Relaxed structures: Ta2Nb2MoSe10

One point defect at a time was put into Ta2Nb2MoSe10: Se vacancy (site 2 of 10); Se vacancy (site 8 of 10); Ta vacancy (site 2 of 2). The perfect cell has 45 atoms. Its lattice was held, and the atoms relaxed.

Ta2Nb2MoSe10 (R3m), relaxed in r2SCAN+D3(BJ):
{"group": "R3m", "cell": {"a": 3.425, "c": 95.985}, "sites": [["Mo", "3a", 0, 0, 0.9998], ["Nb", "3a", 0, 0, 0.2001], ["Nb", "3a", 0, 0, 0.6003], ["Se", "3a", 0, 0, 0.0488], ["Se", "3a", 0, 0, 0.0835], ["Se", "3a", 0, 0, 0.2495], ["Se", "3a", 0, 0, 0.2844], ["Se", "3a", 0, 0, 0.4492], ["Se", "3a", 0, 0, 0.4839], ["Se", "3a", 0, 0, 0.6497], ["Se", "3a", 0, 0, 0.6833], ["Se", "3a", 0, 0, 0.8494], ["Se", "3a", 0, 0, 0.8842], ["Ta", "3a", 0, 0, 0.3994], ["Ta", "3a", 0, 0, 0.7998]]}

Ta2Nb2MoSe10 (R3m), relaxed in rVV10:
{"group": "R3m", "cell": {"a": 3.475, "c": 96.667}, "sites": [["Mo", "3a", 0, 0, 0.0002], ["Nb", "3a", 0, 0, 0.3997], ["Nb", "3a", 0, 0, 0.7998], ["Se", "3a", 0, 0, 0.1155], ["Se", "3a", 0, 0, 0.1507], ["Se", "3a", 0, 0, 0.3165], ["Se", "3a", 0, 0, 0.3505], ["Se", "3a", 0, 0, 0.5158], ["Se", "3a", 0, 0, 0.551], ["Se", "3a", 0, 0, 0.7153], ["Se", "3a", 0, 0, 0.7506], ["Se", "3a", 0, 0, 0.9163], ["Se", "3a", 0, 0, 0.9515], ["Ta", "3a", 0, 0, 0.2001], ["Ta", "3a", 0, 0, 0.6006]]}

A neutral Se vacancy (site 2 of 10) in Ta2Nb2MoSe10 (R3m), 45-atom cell, relaxed in r2SCAN+D3(BJ):
44
Lattice="-5.1376 -2.9662 0 5.1376 -2.9662 0 1.7125 0.9887 31.9949" pbc="T T T"
Mo -5.135 -2.964 0.002
Mo -1.712 -2.968 0.002
Mo 1.711 -2.964 0.002
Se -3.423 -1.976 1.617
Se -0.001 -1.976 1.617
Se 3.426 -1.979 1.617
Se -1.712 -2.966 4.69
Se 1.713 -2.965 4.69
Se 0 0 4.69
Ta 0.002 -3.955 6.352
Ta -1.713 -0.989 6.352
Ta 1.713 -0.987 6.352
Se -1.712 -2.966 8.019
Se 1.713 -2.965 8.019
Se 0 0 8.02
Se 0 -3.953 11.121
Se -1.714 -0.99 11.121
Se 1.714 -0.99 11.121
Ta -3.429 -1.98 12.784
Ta 0 -1.973 12.784
Ta 3.429 -1.98 12.784
Se 0 -3.953 14.452
Se -1.714 -0.99 14.452
Se 1.714 -0.99 14.452
Se -3.424 -1.977 17.526
Se -0.001 -1.98 17.526
Se 3.422 -1.977 17.526
Nb -1.713 -2.967 19.193
Nb 1.712 -2.967 19.193
Nb -0.001 0 19.185
Se -3.431 -1.981 20.867
Se -0.001 -1.972 20.867
Se 3.429 -1.981 20.867
Se -1.713 -2.967 23.792
Se 1.712 -2.966 23.792
Se -0.001 -0.001 24.506
Nb 0 -3.673 25.548
Nb -1.96 -1.131 25.548
Nb 1.957 -1.129 25.548
Se -1.713 -2.967 27.314
Se 1.712 -2.966 27.314
Se 0.001 -3.96 30.383
Se -1.706 -0.985 30.383
Se 1.708 -0.985 30.383

A neutral Se vacancy (site 2 of 10) in Ta2Nb2MoSe10 (R3m), 45-atom cell, relaxed in rVV10:
44
Lattice="-5.2128 -3.0096 0 5.2128 -3.0096 0 1.7376 1.0032 32.2222" pbc="T T T"
Mo -5.208 -3.007 0.002
Mo -1.736 -3.012 0.002
Mo 1.736 -3.007 0.002
Se -3.472 -2.005 1.649
Se -0.001 -2.005 1.649
Se 3.476 -2.008 1.649
Se -1.736 -3.009 4.701
Se 1.739 -3.009 4.701
Se 0.001 0.001 4.701
Ta 0.001 -4.012 6.396
Ta -1.737 -1.003 6.396
Ta 1.739 -1.002 6.396
Se -1.736 -3.009 8.097
Se 1.739 -3.009 8.097
Se 0.001 0.001 8.097
Se 0 -4.013 11.17
Se -1.738 -1.003 11.17
Se 1.738 -1.003 11.17
Ta -3.476 -2.007 12.866
Ta 0 -2.006 12.866
Ta 3.476 -2.007 12.866
Se 0 -4.013 14.567
Se -1.738 -1.003 14.567
Se 1.738 -1.003 14.567
Se -3.474 -2.006 17.621
Se -0.001 -2.01 17.621
Se 3.472 -2.006 17.621
Nb -1.739 -3.01 19.32
Nb 1.736 -3.01 19.32
Nb -0.001 -0.001 19.31
Se -3.482 -2.011 21.027
Se -0.001 -2 21.027
Se 3.48 -2.011 21.027
Se -1.739 -3.01 23.939
Se 1.736 -3.01 23.939
Se -0.001 -0.001 24.765
Nb -0.001 -3.691 25.743
Nb -2.018 -1.165 25.743
Nb 2.016 -1.165 25.743
Se -1.739 -3.01 27.554
Se 1.736 -3.01 27.554
Se 0.001 -4.02 30.579
Se -1.729 -0.998 30.579
Se 1.732 -0.999 30.579

A neutral Se vacancy (site 8 of 10) in Ta2Nb2MoSe10 (R3m), 45-atom cell, relaxed in r2SCAN+D3(BJ):
44
Lattice="-5.1376 -2.9662 0 5.1376 -2.9662 0 1.7125 0.9887 31.9949" pbc="T T T"
Mo -1.713 -2.966 -0.001
Mo 1.713 -2.966 -0.001
Mo 0 0 -0.001
Se -3.425 -1.977 1.613
Se 0 -1.977 1.613
Se 3.425 -1.978 1.613
Se -1.711 -2.965 4.682
Se 1.712 -2.965 4.682
Se 0 -0.001 4.682
Ta 0 -3.958 6.344
Ta 3.422 -3.953 6.344
Ta 1.716 -0.987 6.344
Se -1.711 -2.965 8.012
Se 1.712 -2.965 8.012
Se 0 -0.001 8.012
Se 0 -3.955 11.116
Se -1.713 -0.989 11.116
Se 1.715 -0.987 11.116
Ta 1.711 -4.942 12.779
Ta 0.003 -1.976 12.775
Ta 3.426 -1.98 12.779
Se 0 -3.952 14.448
Se -1.71 -0.991 14.448
Se 1.712 -0.989 14.448
Se -3.425 -1.977 17.493
Se 3.425 -1.978 17.493
Nb -1.971 -3.115 19.262
Nb 1.97 -3.115 19.262
Nb 5.138 -2.669 19.262
Se -0.001 -1.978 20.269
Se -3.425 -1.977 21.026
Se 3.425 -1.978 21.026
Se -1.706 -2.962 23.99
Se 1.704 -2.962 23.99
Se -0.001 -0.009 23.99
Nb -0.001 -3.966 25.664
Nb 3.415 -3.95 25.664
Nb 1.72 -0.984 25.664
Se -1.711 -2.965 27.333
Se 1.709 -2.965 27.333
Se -0.001 -0.003 27.333
Se 0 -3.955 30.382
Se -1.712 -0.989 30.382
Se 1.712 -0.989 30.382

A neutral Se vacancy (site 8 of 10) in Ta2Nb2MoSe10 (R3m), 45-atom cell, relaxed in rVV10:
44
Lattice="-5.2128 -3.0096 0 5.2128 -3.0096 0 1.7376 1.0032 32.2222" pbc="T T T"
Mo -1.738 -3.01 0.01
Mo 1.738 -3.01 0.009
Mo 0 0 0.009
Se -3.476 -2.006 1.655
Se 0 -2.006 1.655
Se 3.475 -2.007 1.655
Se -1.738 -3.01 4.702
Se 1.738 -3.01 4.702
Se 0 0 4.702
Ta 0 -4.012 6.396
Ta -1.737 -1.004 6.396
Ta 1.736 -1.004 6.396
Se -1.738 -3.01 8.098
Se 1.738 -3.01 8.098
Se 0 0 8.098
Se 0.001 -4.013 11.171
Se 3.475 -4.012 11.171
Se 1.738 -1.003 11.171
Ta -3.474 -2.007 12.866
Ta -0.001 -2.007 12.864
Ta 3.475 -2.005 12.866
Se 0 -4.011 14.568
Se -1.735 -1.004 14.568
Se 1.736 -1.004 14.568
Se -3.475 -2.007 17.563
Se 3.475 -2.006 17.563
Nb -2.063 -3.198 19.389
Nb 2.064 -3.198 19.389
Nb 5.212 -2.633 19.389
Se 0 -2.006 20.229
Se -3.475 -2.007 21.218
Se 3.475 -2.006 21.218
Se -1.731 -3.006 24.153
Se 1.731 -3.006 24.153
Se 0 -0.007 24.153
Nb 0 -4.018 25.857
Nb 3.47 -4.01 25.857
Nb 1.743 -1 25.857
Se -1.737 -3.009 27.558
Se 1.737 -3.009 27.558
Se 0 -0.001 27.558
Se 0 -4.012 30.589
Se -1.737 -1.003 30.589
Se 1.737 -1.003 30.589

A neutral Ta vacancy (site 2 of 2) in Ta2Nb2MoSe10 (R3m), 45-atom cell, relaxed in r2SCAN+D3(BJ):
44
Lattice="-5.1376 -2.9662 0 5.1376 -2.9662 0 1.7125 0.9887 31.9949" pbc="T T T"
Se -3.425 -1.978 1.613
Se 0 -1.978 1.613
Se 3.425 -1.978 1.613
Se -1.714 -2.967 4.743
Se 1.713 -2.967 4.743
Se 5.137 -2.965 4.743
Ta 0 -3.954 6.411
Ta -1.712 -0.99 6.411
Ta 1.711 -0.99 6.411
Se -1.714 -2.967 8.078
Se 1.714 -2.967 8.078
Se 5.137 -2.965 8.078
Se 0.001 -3.954 11.198
Se -1.711 -0.988 11.198
Se 1.715 -0.988 11.194
Ta -3.424 -1.979 12.798
Ta 3.424 -1.976 12.798
Se 0.001 -3.966 14.432
Se 3.416 -3.949 14.432
Se 1.721 -0.984 14.434
Se -3.425 -1.978 17.483
Se 0 -1.978 17.484
Se 3.425 -1.977 17.483
Nb -1.713 -2.966 19.148
Nb 1.713 -2.966 19.148
Nb 0 0 19.148
Se -3.425 -1.977 20.832
Se 0 -1.977 20.829
Se 3.425 -1.977 20.832
Se -1.713 -2.966 23.925
Se 1.713 -2.966 23.925
Se 0 0 23.925
Nb 0 -3.954 25.595
Nb -1.712 -0.989 25.595
Nb 1.712 -0.989 25.595
Se -1.713 -2.966 27.273
Se 1.713 -2.966 27.273
Se 0 0 27.273
Se 0 -3.955 30.379
Se -1.713 -0.989 30.379
Se 1.713 -0.989 30.379
Mo 0 -1.978 31.992
Mo 3.425 -1.978 31.991
Mo 1.712 0.989 31.991

A neutral Ta vacancy (site 2 of 2) in Ta2Nb2MoSe10 (R3m), 45-atom cell, relaxed in rVV10:
44
Lattice="-5.2128 -3.0096 0 5.2128 -3.0096 0 1.7376 1.0032 32.2222" pbc="T T T"
Se -3.475 -2.007 1.645
Se 0 -2.007 1.646
Se 3.475 -2.007 1.645
Se -1.739 -3.011 4.753
Se 1.738 -3.01 4.753
Se 5.212 -3.009 4.753
Ta 0 -4.012 6.452
Ta -1.737 -1.004 6.452
Ta 1.736 -1.004 6.452
Se -1.739 -3.011 8.154
Se 1.739 -3.011 8.154
Se 5.212 -3.008 8.154
Se 0.002 -4.006 11.259
Se -1.731 -1.005 11.259
Se 1.736 -1.004 11.256
Ta -3.474 -2.007 12.887
Ta 3.476 -2.005 12.887
Se 0.001 -4.015 14.556
Se 3.474 -4.011 14.556
Se 1.738 -1.003 14.555
Se -3.475 -2.007 17.586
Se 0 -2.007 17.587
Se 3.475 -2.006 17.586
Nb -1.737 -3.009 19.282
Nb 1.737 -3.01 19.281
Nb 0 0 19.281
Se -3.475 -2.006 20.998
Se 0 -2.006 20.996
Se 3.475 -2.006 20.998
Se -1.738 -3.01 24.081
Se 1.737 -3.01 24.081
Se 0 0 24.081
Nb 0 -4.012 25.782
Nb -1.737 -1.004 25.782
Nb 1.737 -1.004 25.782
Se -1.738 -3.01 27.492
Se 1.738 -3.01 27.492
Se 0 0 27.492
Se 0 -4.013 30.575
Se -1.738 -1.003 30.575
Se 1.737 -1.003 30.575
Mo 0 -2.007 32.218
Mo 3.475 -2.007 32.218
Mo 1.737 1.003 32.218
